Relaxed structures: Mo3ReS8

A uniaxial stress strained Mo3ReS8 along [100]. Positive strain is tensile. Indices refer to the conventional cell of the ordered crystal (Pmm2). On the hexagonal axes of the simpler crystal in which Mo and Re aren't told apart, [100] is of the type <11-20>. The atoms and the rest of the lattice relaxed, so that the only stress is the imposed one.

Mo3ReS8 (Pmm2), -1% uniaxial strain along [100], relaxed in PBE+D3(BJ) (GPAW):
{"group": "Pmm2", "cell": {"a": 3.101, "b": 12.063, "c": 5.461}, "sites": [["Mo", "1a", 0, 0, 0.3149], ["Mo", "1b", 0, 0.5, 0.6665], ["Mo", "1d", 0.5, 0.5, 0.1661], ["Re", "1c", 0.5, 0, 0.8527], ["S", "2g", 0, 0.126, 0.6652], ["S", "2g", 0, 0.3695, 0.3342], ["S", "2h", 0.5, 0.1358, 0.1667], ["S", "2h", 0.5, 0.3693, 0.8339]]}

Mo3ReS8 (Pmm2), -0.5% uniaxial strain along [100], relaxed in PBE+D3(BJ) (GPAW):
{"group": "Pmm2", "cell": {"a": 3.117, "b": 12.05, "c": 5.455}, "sites": [["Mo", "1a", 0, 0, 0.3153], ["Mo", "1b", 0, 0.5, 0.6664], ["Mo", "1d", 0.5, 0.5, 0.1659], ["Re", "1c", 0.5, 0, 0.8525], ["S", "2g", 0, 0.126, 0.6657], ["S", "2g", 0, 0.3695, 0.3337], ["S", "2h", 0.5, 0.1356, 0.1672], ["S", "2h", 0.5, 0.3694, 0.8333]]}

Mo3ReS8 (Pmm2), +0.5% uniaxial strain along [100], relaxed in PBE+D3(BJ) (GPAW):
{"group": "Pmm2", "cell": {"a": 3.148, "b": 12.024, "c": 5.444}, "sites": [["Mo", "1a", 0, 0, 0.3161], ["Mo", "1b", 0, 0.5, 0.6661], ["Mo", "1d", 0.5, 0.5, 0.1656], ["Re", "1c", 0.5, 0, 0.8519], ["S", "2g", 0, 0.1258, 0.667], ["S", "2g", 0, 0.3696, 0.3326], ["S", "2h", 0.5, 0.1352, 0.1682], ["S", "2h", 0.5, 0.3695, 0.8323]]}

Mo3ReS8 (Pmm2), +1% uniaxial strain along [100], relaxed in PBE+D3(BJ) (GPAW):
{"group": "Pmm2", "cell": {"a": 3.164, "b": 12.008, "c": 5.438}, "sites": [["Mo", "1a", 0, 0, 0.3166], ["Mo", "1b", 0, 0.5, 0.666], ["Mo", "1d", 0.5, 0.5, 0.1655], ["Re", "1c", 0.5, 0, 0.8516], ["S", "2g", 0, 0.1258, 0.6676], ["S", "2g", 0, 0.3696, 0.332], ["S", "2h", 0.5, 0.1349, 0.1687], ["S", "2h", 0.5, 0.3695, 0.8318]]}

Mo3ReS8 (Pmm2), +1% uniaxial strain along [100], other dimensions held, relaxed in PBE+D3(BJ) (GPAW):
{"group": "Pmm2", "cell": {"a": 3.164, "b": 12.037, "c": 5.449}, "sites": [["Mo", "1a", 0, 0, 0.3164], ["Mo", "1b", 0, 0.5, 0.666], ["Mo", "1d", 0.5, 0.5, 0.1655], ["Re", "1c", 0.5, 0, 0.8517], ["S", "2g", 0, 0.1254, 0.6674], ["S", "2g", 0, 0.37, 0.3323], ["S", "2h", 0.5, 0.1345, 0.1685], ["S", "2h", 0.5, 0.3698, 0.832]]}
